Relaxed structures: Cd2SSe

The amount of As in Cd2SSe was varied, by putting it in place of one Se atom (site 2 of 4) in cells of 48 and 16 atoms. In each cell the atoms and the lattice relaxed.

As substituting for Se (site 2 of 4) in Cd2SSe (P3m1), 8.33% As, relaxed in PBE (VASP):
{"group": "P31m", "cell": {"a": 7.413, "c": 28.144}, "sites": [["As", "1a", 0, 0, 0.4652], ["Cd", "1a", 0, 0, 0.1318], ["Cd", "1a", 0, 0, 0.3719], ["Cd", "1a", 0, 0, 0.6217], ["Cd", "1a", 0, 0, 0.8717], ["Cd", "2b", "1/3", "2/3", 0.1312], ["Cd", "2b", "1/3", "2/3", 0.3705], ["Cd", "2b", "1/3", "2/3", 0.6223], ["Cd", "2b", "1/3", "2/3", 0.8716], ["Cd", "3c", 0, 0.3244, 0.5025], ["Cd", "3c", 0, 0.3329, 0.7522], ["Cd", "3c", 0, 0.3333, 0.0016], ["Cd", "3c", 0, 0.3342, 0.2509], ["S", "1a", 0, 0, 0.2231], ["S", "2b", "1/3", "2/3", 0.2225], ["S", "3c", 0, 0.3332, 0.8435], ["S", "3c", 0, 0.3345, 0.594], ["S", "3c", 0, 0.3348, 0.3424], ["Se", "1a", 0, 0, 0.7173], ["Se", "1a", 0, 0, 0.9671], ["Se", "2b", "1/3", "2/3", 0.4675], ["Se", "2b", "1/3", "2/3", 0.7177], ["Se", "2b", "1/3", "2/3", 0.9671], ["Se", "3c", 0, 0.3329, 0.0968]]}
